Relaxed structures: Ga7AlN8

In Ga7AlN8, every N atom was replaced by P, As or Sb. Each began in the structure of Ga7AlN8, and the atoms and the lattice relaxed within its symmetry.

Ga7AlN8 (P3m1), relaxed in PBEsol (VASP):
{"group": "P3m1", "cell": {"a": 3.173, "c": 20.648}, "sites": [["Al", "1a", 0, 0, 0.8744], ["Ga", "1a", 0, 0, 0.1234], ["Ga", "1a", 0, 0, 0.3748], ["Ga", "1a", 0, 0, 0.6261], ["Ga", "1c", "2/3", "1/3", 0.2491], ["Ga", "1c", "2/3", "1/3", 0.5004], ["Ga", "1c", "2/3", "1/3", 0.7519], ["Ga", "1c", "2/3", "1/3", 0.9978], ["N", "1a", 0, 0, 0.218], ["N", "1a", 0, 0, 0.4694], ["N", "1a", 0, 0, 0.7207], ["N", "1a", 0, 0, 0.9662], ["N", "1c", "2/3", "1/3", 0.0923], ["N", "1c", "2/3", "1/3", 0.3437], ["N", "1c", "2/3", "1/3", 0.5951], ["N", "1c", "2/3", "1/3", 0.8467]]}

Ga7AlP8 (P3m1), relaxed in PBEsol (VASP):
{"group": "P3m1", "cell": {"a": 3.836, "c": 25.283}, "sites": [["Al", "1a", 0, 0, 0.8749], ["Ga", "1a", 0, 0, 0.1254], ["Ga", "1a", 0, 0, 0.3751], ["Ga", "1a", 0, 0, 0.6248], ["Ga", "1c", "2/3", "1/3", 0.0006], ["Ga", "1c", "2/3", "1/3", 0.2503], ["Ga", "1c", "2/3", "1/3", 0.5], ["Ga", "1c", "2/3", "1/3", 0.7498], ["P", "1a", 0, 0, 0.2189], ["P", "1a", 0, 0, 0.4686], ["P", "1a", 0, 0, 0.7183], ["P", "1a", 0, 0, 0.9689], ["P", "1c", "2/3", "1/3", 0.094], ["P", "1c", "2/3", "1/3", 0.3437], ["P", "1c", "2/3", "1/3", 0.5934], ["P", "1c", "2/3", "1/3", 0.8432]]}

Ga7AlAs8 (P3m1), relaxed in PBEsol (VASP):
{"group": "P3m1", "cell": {"a": 3.994, "c": 26.319}, "sites": [["Al", "1a", 0, 0, 0.8749], ["As", "1a", 0, 0, 0.2187], ["As", "1a", 0, 0, 0.4686], ["As", "1a", 0, 0, 0.7185], ["As", "1a", 0, 0, 0.9687], ["As", "1c", "2/3", "1/3", 0.0939], ["As", "1c", "2/3", "1/3", 0.3437], ["As", "1c", "2/3", "1/3", 0.5936], ["As", "1c", "2/3", "1/3", 0.8435], ["Ga", "1a", 0, 0, 0.1253], ["Ga", "1a", 0, 0, 0.3751], ["Ga", "1a", 0, 0, 0.625], ["Ga", "1c", "2/3", "1/3", 0.0004], ["Ga", "1c", "2/3", "1/3", 0.2502], ["Ga", "1c", "2/3", "1/3", 0.5001], ["Ga", "1c", "2/3", "1/3", 0.75]]}
